Computed properties of SrTaNO2 (I4cm)

SrTaNO2 was modelled from SrNbNO2 (I4cm) by replacing Nb by Ta.

How was it computed?
Structure relaxed by r2SCAN in our DFT code. Relaxed separately: the hybrid HSE06 (our DFT code).

Computing times, on virtual CPUs of a shared AMD EPYC server
Method | k-points | One run
r2SCAN (our DFT code) | 6×6×6 | 41 s on 1 CPU
MGGAC (VASP) | 6×6×6 | not given
mBJ (VASP) | 6×6×6 | not given
DD-RSH-CAM (our DFT code) | 4×4×4 | 89 s on 1 CPU
HSE06 (our DFT code) | 3×3×3 | 36 s on 1 CPU
One run is the wall time to compute the 10-atom cell from scratch, at fixed geometry with those k-points, plus any analysis of its bands, orbitals and charges, which differs between methods. One run of DD-RSH-CAM (our DFT code) leaves out the run for its permittivity. Semilocal runs correct the energies, forces and stresses of HSE06 (our DFT code) for a coarse k-mesh, and a single run's time leaves them out.

For the thermal conductivity, force constants were fitted to randomly displaced supercells, with k-meshes of their own, for the phonons' Boltzmann equation with three-phonon, four-phonon and isotope scattering. The crystal is perfect, ordered and at its 0 K volume, and conduction and scattering by electrons are left out. With r2SCAN or PBEsol, half of about 90 measured crystals came within a fifth and nine in ten within a factor of 2, not counting the softest and most anharmonic, for which no value is given. Heat that tunnels between modes is added, by Wigner's formula. A learned potential lacks long-range dipole forces, and is typically 10 to 25% from DFT. The HSE06 k-mesh is coarse, which can put its gap about 0.05 eV off.

Where are the atoms?
The crystal is tetragonal (I4cm). Its primitive cell in extended XYZ format, in Å:
10
Lattice="-2.7911 2.7911 4.2278 2.7911 -2.7911 4.2278 2.7911 2.7911 -4.2278" pbc="T T T"
N 0 0 0.18
N 0 0 4.408
O 1.129 3.92 2.265
O 1.662 1.129 2.265
O -1.129 1.662 2.265
O 3.92 -1.129 2.265
Sr 2.791 0 0.031
Sr 0 2.791 0.031
Ta 0 0 2.052
Ta 0 0 6.279

What does the calculation predict?
Property | r2SCAN | HSE06
Band gap (eV) | 1.89 | 2.83
Formation energy (eV/atom) | −2.647 | −2.460
Volume per atom (Å³) | 13.17 | 13.14
Mean lattice thermal conductivity at 300 K (W/(m K)) | 8.27 | n/a

In r2SCAN the gap is nearly direct; the valence edge is mainly N p; the conduction edge is mainly Ta d. The hybrid DD-RSH-CAM in our DFT code disagrees on the band gap, giving 3.64 eV.

What has been measured?
The measured band gap is 2.1 eV (quoted by Xu et al., 2020; the middle of 3 reports; on samples of about this composition whose sites are disordered), while HSE06 gives 2.83 eV.

What is known of its stability?
At 0 K, r2SCAN finds no imaginary vibration at the zone centre.